Relaxed structures: TaPBr

In TaPBr, every Ta atom was replaced by V or Nb. Each began in the structure of TaPBr, and the atoms and the lattice relaxed within its symmetry.

VPBr (P-6m2), held on the lattice of TaPBr, relaxed in PBE+D3(BJ) (VASP):
{"group": "P-6m2", "cell": {"a": 3.251, "c": 12.59}, "sites": [["Br", "2h", "1/3", "2/3", 0.3628], ["P", "2g", 0, 0, 0.1165], ["V", "1b", 0, 0, 0.5], ["V", "1c", "1/3", "2/3", 0]]}
